NiAu2In (P4/mmm)

NiAu2In was built from PdAu2In (P4/mmm) by replacing Pd by Ni.

How was it computed?
Structure relaxed by r2SCAN in our DFT code. Relaxed separately: PBEsol (our DFT code).

Computing times, on virtual CPUs of a shared AMD EPYC server
Method | k-points | One run
r2SCAN (our DFT code) | 10×10×9 | 35 s on 1 CPU
PBEsol (our DFT code) | 10×10×9 | 24 s on 1 CPU
r2SCAN+rVV10 (VASP) | 10×10×9 | not given
MS0 (VASP) | 10×10×9 | not given
HSE06 (our DFT code) | 8×8×7 | 36 s on 4 CPUs
HSEsol (our DFT code) | 8×8×7 | 36 s on 4 CPUs
PBEsol+DMFT (w2dynamics) | 14×14×14 | not given
One run is the wall time to compute the 4-atom cell from scratch, at fixed geometry with those k-points, plus any analysis of its bands, orbitals and charges, which differs between methods. DMFT's k-points and times are for primitive cells, which can have fewer atoms, and one run covers its bands and all the iterations of its loop.

The properties listed below are for a state with no moment on Ni. The plasma energy is the unscreened one, from the bands' slopes on the Fermi surface, which was sampled on a fine grid of its own, and not on the k-mesh. It is not the plasmon's energy, which is shifted by transitions between bands. Among metals that have been measured, Drude fits to optical data mostly come within 10% of such values for simple and noble metals. They are up to about 40% lower for transition metals and their compounds, and lower still for strongly correlated ones. The mean over directions is a root mean square. Spin-orbit coupling can matter with Au: in tests on metals with 5d elements, it lowered the plasma energy by 5% typically and 17% at most. The resistivity is only the part that phonons cause in a perfect, ordered crystal, by the Boltzmann equation with harmonic phonons and no thermal expansion. In tests, half of 74 compounds measured 1.1 to 2 times r2SCAN's value, or 1.2 to 2.1 times PBEsol's, in part from their defects. A quarter measured more, carbides often several times as much, and a few about a third less than was computed. Spin-orbit coupling is left out, and can matter with Au: in tests with Ta, W, Re, Ir and Pt, leaving it out put the resistivity 4 to 36% low. The mean over directions is the inverse of the mean conductivity, and is near a polycrystal's value.

What does the calculation predict?
Property | r2SCAN | PBEsol
Formation energy (eV/atom) | −0.070 | −0.089
Volume per atom (Å³) | 16.43 | 16.09
Resistivity from phonons at 300 K (mean over directions), in μΩ cm | 18.5 | 16.3
Drude plasma energy (mean over directions), in eV | 5.96 | 5.87

It has no band gap in r2SCAN. It has none in HSE06 or HSEsol either. Dynamical mean-field theory (PBEsol+DMFT in w2dynamics; U = 8.5 eV and J = 0.93 eV on Ni d) describes the paramagnet at 600 K. Such results depend on U and J. The paramagnet is a Fermi liquid. It has a mass enhancement of 1.5 and no large unscreened d moment.

What is known of its stability?
At 0 K, r2SCAN finds no imaginary vibration in a supercell of 108 atoms.

Where are the atoms?
{"space_group": "P4/mmm (No. 123)", "abc_angstrom": [4.043, 4.043, 4.021], "angles": [90, 90, 90], "sites": [["Ni", "1a", 0, 0, 0], ["In", "1c", 0.5, 0.5, 0], ["Au", "2e", 0, 0.5, 0.5]]}